Relaxed structures: Pd5Cu

In Pd5Cu, every Cu atom was replaced by Li, Mn or Hf. Each began in the structure of Pd5Cu, and the atoms and the lattice relaxed within its symmetry.

Pd5Li (Cmmm), relaxed in PBEsol (VASP):
{"group": "Cmmm", "cell": {"a": 3.816, "b": 11.588, "c": 3.823}, "sites": [["Li", "2c", 0, 0.5, 0.5], ["Pd", "2a", 0, 0, 0], ["Pd", "4i", 0, 0.3345, 0], ["Pd", "4j", 0, 0.1631, 0.5]]}

Pd5Mn (Cmmm), spin-polarized, relaxed in r2SCAN (VASP):
{"group": "Cmmm", "cell": {"a": 3.892, "b": 11.79, "c": 3.903}, "sites": [["Mn", "2c", 0, 0.5, 0.5], ["Pd", "2a", 0, 0, 0], ["Pd", "4i", 0, 0.334, 0], ["Pd", "4j", 0, 0.1638, 0.5]]}

Pd5Li (Cmmm), held on the lattice of Pd5Cu, relaxed in r2SCAN (VASP):
{"group": "Cmmm", "cell": {"a": 3.866, "b": 11.635, "c": 3.854}, "sites": [["Li", "2c", 0, 0.5, 0.5], ["Pd", "2a", 0, 0, 0], ["Pd", "4i", 0, 0.335, 0], ["Pd", "4j", 0, 0.1626, 0.5]]}

Pd5Li (Cmmm), held on the lattice of Pd5Cu, relaxed in PBEsol (VASP):
{"group": "Cmmm", "cell": {"a": 3.837, "b": 11.505, "c": 3.819}, "sites": [["Li", "2c", 0, 0.5, 0.5], ["Pd", "2a", 0, 0, 0], ["Pd", "4i", 0, 0.3347, 0], ["Pd", "4j", 0, 0.1631, 0.5]]}
